Relaxed structures: La4Rh3

One point defect at a time was put into La4Rh3: La-on-Rh antisite; La vacancy; Rh-on-La antisite. The perfect cell has 28 atoms. Its lattice was held, and the atoms relaxed.

La4Rh3 (I-43d), relaxed in r2SCAN+D3(BJ)-ATM:
{"group": "I-43d", "cell": {"a": 8.947}, "sites": [["La", "16c", 0.0544, 0.0544, 0.0544], ["Rh", "12a", 0, 0.25, 0.375]]}

A neutral La-on-Rh antisite in La4Rh3 (I-43d), 28-atom cell, relaxed in r2SCAN:
28
Lattice="0 8.9889 0 8.9889 0 0 0 0 -8.9889" pbc="T T T"
La 3.955 4.319 -8.102
La 4.771 0.849 -7.652
La 1.497 1.746 -7.296
La 7.373 3.112 -7.238
Rh 7.667 0.355 -6.781
Rh 1.168 4.503 -6.832
La 7.198 6.551 -6.362
La 1.844 7.273 -6.373
Rh 4.495 6.869 -5.732
La 3.943 4.145 -4.719
Rh 2.436 1.192 -4.626
La 5.143 0.506 -4.532
Rh 6.66 3.485 -4.507
La 8.659 0.62 -4.06
La 0.413 4.109 -4.081
Rh 8.976 6.856 -3.546
La 6.377 6.279 -2.889
La 2.644 7.296 -2.898
La 2.678 1.819 -1.868
Rh 3.568 4.732 -1.931
Rh 5.509 0.186 -1.801
La 6.352 2.872 -1.804
Rh 0.078 2.378 -1.116
La 0.648 5.151 -0.568
La 8.242 8.671 -0.525
Rh 6.792 5.422 -0.074
Rh 2.106 8.282 -0.064
La 4.592 7.173 -0.03

A neutral La-on-Rh antisite in La4Rh3 (I-43d), 28-atom cell, relaxed in PBEsol:
28
Lattice="0 8.8382 0 8.8382 0 0 0 0 -8.8382" pbc="T T T"
La 4.413 6.817 -8.835
La 4.029 4.033 -7.678
La 4.71 0.715 -7.536
La 1.466 1.69 -7.225
La 7.321 3.033 -7.209
Rh 7.6 0.308 -6.676
Rh 1.198 4.427 -6.726
La 1.722 7.167 -6.278
La 7.055 6.384 -6.23
Rh 4.387 6.804 -5.619
Rh 2.449 1.2 -4.613
La 3.765 4.112 -4.553
La 5.147 0.593 -4.473
Rh 6.467 3.468 -4.535
La 8.548 0.685 -3.995
La 0.36 4.049 -4.014
Rh 8.834 6.781 -3.467
La 6.229 6.222 -2.868
La 2.633 7.304 -2.912
La 2.669 1.84 -1.814
La 6.213 2.89 -1.779
Rh 3.524 4.597 -1.804
Rh 5.294 0.169 -1.719
Rh 0.03 2.335 -1.133
La 0.765 5.086 -0.592
La 8.026 8.475 -0.554
Rh 6.742 5.391 -0.079
Rh 2.078 8.215 -0.123

A neutral La vacancy in La4Rh3 (I-43d), 28-atom cell, relaxed in r2SCAN:
27
Lattice="0 8.9889 0 8.9889 0 0 0 0 -8.9889" pbc="T T T"
Rh 6.811 5.57 -8.939
La 5.606 8.701 -8.654
La 3.854 5.27 -8.226
Rh 4.327 2.309 -7.742
Rh 7.823 0.343 -6.983
La 6.911 3.037 -6.97
La 1.601 1.599 -6.927
Rh 1.339 4.612 -6.544
La 7.742 6.573 -6.228
Rh 4.885 6.42 -5.443
La 5.026 0.366 -5.207
La 3.836 3.835 -4.765
Rh 6.595 4.145 -4.367
Rh 2.289 1.167 -4.247
La 2.365 7.205 -4.104
La 0.396 3.913 -4.016
La 8.355 0.433 -3.66
Rh 8.738 6.72 -3.231
La 5.881 6.457 -2.588
Rh 5.05 0.304 -2.425
Rh 2.55 4.88 -2.057
La 6.182 2.796 -1.714
La 2.623 1.832 -1.532
Rh 3.209 7.51 -1.211
Rh 8.738 1.555 -0.515
La 0.633 7.799 -0.529
La 0.335 4.367 -0.375

A neutral La vacancy in La4Rh3 (I-43d), 28-atom cell, relaxed in PBEsol:
27
Lattice="0 8.8382 0 8.8382 0 0 0 0 -8.8382" pbc="T T T"
La 3.962 5.286 -8.146
Rh 4.068 2.299 -7.477
La 6.742 2.92 -6.767
Rh 7.612 0.237 -6.693
La 1.448 1.431 -6.597
Rh 1.728 4.357 -6.291
La 7.551 6.37 -6.16
La 4.769 0.028 -5.483
Rh 4.614 6.07 -5.453
La 3.832 3.404 -4.539
Rh 6.567 4.161 -4.283
La 2.02 6.908 -4.199
Rh 2.264 0.83 -3.871
La 0.448 3.839 -3.697
La 7.99 0.433 -3.571
Rh 8.254 6.467 -3.009
Rh 5.029 0.813 -2.768
La 5.409 6.431 -2.74
Rh 2.629 4.974 -1.815
Rh 3.23 7.797 -1.68
La 6.225 3.107 -1.567
La 2.722 1.881 -1.249
La 0.695 7.684 -0.654
Rh 8.492 1.553 -0.41
Rh 6.973 5.654 -0.278
La 5.837 8.68 -0.103
La 0.515 4.267 -0.022

A neutral Rh-on-La antisite in La4Rh3 (I-43d), 28-atom cell, relaxed in r2SCAN:
{"group": "R3", "cell": {"a": 12.712, "c": 15.569}, "sites": [["La", "3a", 0, 0, 0.4439], ["La", "3a", 0, 0, 0.7026], ["La", "3a", 0, 0, 0.9455], ["La", "9b", 0.0163, 0.4563, 0.5289], ["La", "9b", 0.0357, 0.5654, 0.2691], ["La", "9b", 0.0387, 0.4738, 0.0231], ["La", "9b", 0.0607, 0.5796, 0.7817], ["Rh", "3a", 0, 0, 0.135], ["Rh", "9b", 0.1463, 0.0948, 0.2755], ["Rh", "9b", 0.1538, 0.6988, 0.4597], ["Rh", "9b", 0.1637, 0.453, 0.704], ["Rh", "9b", 0.1779, 0.4544, 0.2158]]}

A neutral Rh-on-La antisite in La4Rh3 (I-43d), 28-atom cell, relaxed in PBEsol:
{"group": "R3", "cell": {"a": 12.499, "c": 15.308}, "sites": [["La", "3a", 0, 0, 0.4453], ["La", "3a", 0, 0, 0.6991], ["La", "3a", 0, 0, 0.9426], ["La", "9b", 0.0217, 0.4551, 0.5274], ["La", "9b", 0.0388, 0.5733, 0.2704], ["La", "9b", 0.0433, 0.4735, 0.0245], ["La", "9b", 0.0634, 0.5835, 0.7822], ["Rh", "3a", 0, 0, 0.1339], ["Rh", "9b", 0.1476, 0.0971, 0.2763], ["Rh", "9b", 0.1579, 0.7015, 0.4611], ["Rh", "9b", 0.1617, 0.4508, 0.7029], ["Rh", "9b", 0.1728, 0.4529, 0.2149]]}

A neutral Rh-on-La antisite in La4Rh3 (I-43d), 28-atom cell, relaxed in r2SCAN+D3(BJ)-ATM:
{"group": "R3", "cell": {"a": 12.653, "c": 15.497}, "sites": [["La", "3a", 0, 0, 0.4437], ["La", "3a", 0, 0, 0.7017], ["La", "3a", 0, 0, 0.9449], ["La", "9b", 0.0174, 0.4562, 0.5285], ["La", "9b", 0.0364, 0.5671, 0.2692], ["La", "9b", 0.0399, 0.4737, 0.0233], ["La", "9b", 0.0603, 0.5799, 0.7813], ["Rh", "3a", 0, 0, 0.1351], ["Rh", "9b", 0.1472, 0.0965, 0.2762], ["Rh", "9b", 0.1547, 0.6994, 0.4601], ["Rh", "9b", 0.1634, 0.4526, 0.7039], ["Rh", "9b", 0.1775, 0.4544, 0.2156]]}
